Relaxed structures: SrMg2Zn2In2

One point defect at a time was put into SrMg2Zn2In2: Zn vacancy; Sr vacancy. The perfect cell has 49 atoms. Its lattice was held, and the atoms relaxed.

SrMg2Zn2In2 (R-3m), relaxed in PBEsol:
{"group": "R-3m", "cell": {"a": 4.603, "c": 26.994}, "sites": [["In", "6c", 0, 0, 0.2507], ["Mg", "6c", 0, 0, 0.1366], ["Sr", "3a", 0, 0, 0], ["Zn", "6c", 0, 0, 0.4185]]}

SrMg2Zn2In2 (R-3m), relaxed in r2SCAN+SOC:
{"group": "R-3m", "cell": {"a": 4.626, "c": 27.399}, "sites": [["In", "6c", 0, 0, 0.249], ["Mg", "6c", 0, 0, 0.1364], ["Sr", "3a", 0, 0, 0], ["Zn", "6c", 0, 0, 0.4193]]}

A neutral Zn vacancy in SrMg2Zn2In2 (R-3m), 49-atom cell, relaxed in r2SCAN:
{"group": "R3", "cell": {"a": 12.245, "c": 27.405}, "sites": [["In", "3a", 0, 0, 0.4649], ["In", "3a", 0, 0, 0.9622], ["In", "9b", 0.0469, 0.8145, 0.132], ["In", "9b", 0.0486, 0.8103, 0.6295], ["In", "9b", 0.1417, 0.4286, 0.4654], ["In", "9b", 0.143, 0.429, 0.9632], ["Mg", "3a", 0, 0, 0.5772], ["Mg", "3a", 0, 0, 0.8503], ["Mg", "9b", 0.0473, 0.8084, 0.5164], ["Mg", "9b", 0.0482, 0.8078, 0.2438], ["Mg", "9b", 0.1407, 0.4279, 0.577], ["Mg", "9b", 0.1492, 0.436, 0.8498], ["Sr", "3a", 0, 0, 0.715], ["Sr", "9b", 0.0467, 0.8078, 0.3815], ["Sr", "9b", 0.1434, 0.4295, 0.7145], ["Zn", "3a", 0, 0, 0.2943], ["Zn", "9b", 0.0473, 0.8069, 0.8021], ["Zn", "9b", 0.0476, 0.8097, 0.962], ["Zn", "9b", 0.1433, 0.4269, 0.1356], ["Zn", "9b", 0.1437, 0.4286, 0.2952]]}

A neutral Zn vacancy in SrMg2Zn2In2 (R-3m), 49-atom cell, relaxed in PBEsol:
{"group": "R3", "cell": {"a": 12.178, "c": 26.994}, "sites": [["In", "3a", 0, 0, 0.1065], ["In", "3a", 0, 0, 0.6059], ["In", "9b", 0.0461, 0.8168, 0.2734], ["In", "9b", 0.0484, 0.8102, 0.7738], ["In", "9b", 0.142, 0.4283, 0.6064], ["In", "9b", 0.1428, 0.429, 0.1077], ["Mg", "3a", 0, 0, 0.7197], ["Mg", "3a", 0, 0, 0.9931], ["Mg", "9b", 0.0466, 0.8076, 0.6593], ["Mg", "9b", 0.048, 0.8083, 0.3868], ["Mg", "9b", 0.1411, 0.4278, 0.7196], ["Mg", "9b", 0.1478, 0.4344, 0.9932], ["Sr", "3a", 0, 0, 0.8578], ["Sr", "9b", 0.0463, 0.8072, 0.5245], ["Sr", "9b", 0.1429, 0.4288, 0.8569], ["Zn", "3a", 0, 0, 0.4393], ["Zn", "9b", 0.0477, 0.8097, 0.1054], ["Zn", "9b", 0.0479, 0.8071, 0.9439], ["Zn", "9b", 0.1434, 0.4265, 0.2779], ["Zn", "9b", 0.1437, 0.4287, 0.4388]]}

A neutral Zn vacancy in SrMg2Zn2In2 (R-3m), 49-atom cell, relaxed in r2SCAN+SOC:
{"group": "R3", "cell": {"a": 12.24, "c": 27.399}, "sites": [["In", "3a", 0, 0, 0.4649], ["In", "3a", 0, 0, 0.9622], ["In", "9b", 0.0469, 0.8143, 0.1321], ["In", "9b", 0.0486, 0.8103, 0.6295], ["In", "9b", 0.1417, 0.4287, 0.4654], ["In", "9b", 0.143, 0.429, 0.9631], ["Mg", "3a", 0, 0, 0.5772], ["Mg", "3a", 0, 0, 0.8503], ["Mg", "9b", 0.0474, 0.8084, 0.5163], ["Mg", "9b", 0.0481, 0.8078, 0.2438], ["Mg", "9b", 0.1406, 0.4279, 0.5771], ["Mg", "9b", 0.1493, 0.4362, 0.8498], ["Sr", "3a", 0, 0, 0.715], ["Sr", "9b", 0.0468, 0.8078, 0.3815], ["Sr", "9b", 0.1434, 0.4295, 0.7145], ["Zn", "3a", 0, 0, 0.2946], ["Zn", "9b", 0.0472, 0.8069, 0.802], ["Zn", "9b", 0.0476, 0.8097, 0.962], ["Zn", "9b", 0.1433, 0.427, 0.1355], ["Zn", "9b", 0.1437, 0.4286, 0.2952]]}

A neutral Sr vacancy in SrMg2Zn2In2 (R-3m), 49-atom cell, relaxed in r2SCAN:
{"group": "R-3", "cell": {"a": 12.245, "c": 27.405}, "sites": [["In", "6c", 0, 0, 0.2481], ["In", "18f", 0.0474, 0.8099, 0.9162], ["In", "18f", 0.0476, 0.8095, 0.4177], ["Mg", "6c", 0, 0, 0.1321], ["Mg", "18f", 0.0468, 0.8085, 0.5303], ["Mg", "18f", 0.0482, 0.8108, 0.8035], ["Sr", "18f", 0.0487, 0.809, 0.6669], ["Zn", "6c", 0, 0, 0.4187], ["Zn", "18f", 0.0469, 0.8088, 0.2464], ["Zn", "18f", 0.0477, 0.8101, 0.0874]]}

A neutral Sr vacancy in SrMg2Zn2In2 (R-3m), 49-atom cell, relaxed in PBEsol:
{"group": "R-3", "cell": {"a": 12.178, "c": 26.994}, "sites": [["In", "6c", 0, 0, 0.25], ["In", "18f", 0.0473, 0.811, 0.9187], ["In", "18f", 0.0481, 0.8096, 0.4162], ["Mg", "6c", 0, 0, 0.1328], ["Mg", "18f", 0.0469, 0.8083, 0.5302], ["Mg", "18f", 0.0482, 0.8111, 0.8036], ["Sr", "18f", 0.0479, 0.8095, 0.6668], ["Zn", "6c", 0, 0, 0.4189], ["Zn", "18f", 0.0464, 0.8083, 0.2478], ["Zn", "18f", 0.0476, 0.8095, 0.087]]}

A neutral Sr vacancy in SrMg2Zn2In2 (R-3m), 49-atom cell, relaxed in r2SCAN+SOC:
{"group": "R-3", "cell": {"a": 12.24, "c": 27.399}, "sites": [["In", "6c", 0, 0, 0.248], ["In", "18f", 0.0474, 0.8099, 0.9161], ["In", "18f", 0.0476, 0.8095, 0.4178], ["Mg", "6c", 0, 0, 0.132], ["Mg", "18f", 0.0468, 0.8085, 0.5304], ["Mg", "18f", 0.0482, 0.8108, 0.8035], ["Sr", "18f", 0.0487, 0.809, 0.6669], ["Zn", "6c", 0, 0, 0.4187], ["Zn", "18f", 0.047, 0.8088, 0.2465], ["Zn", "18f", 0.0477, 0.8102, 0.0872]]}
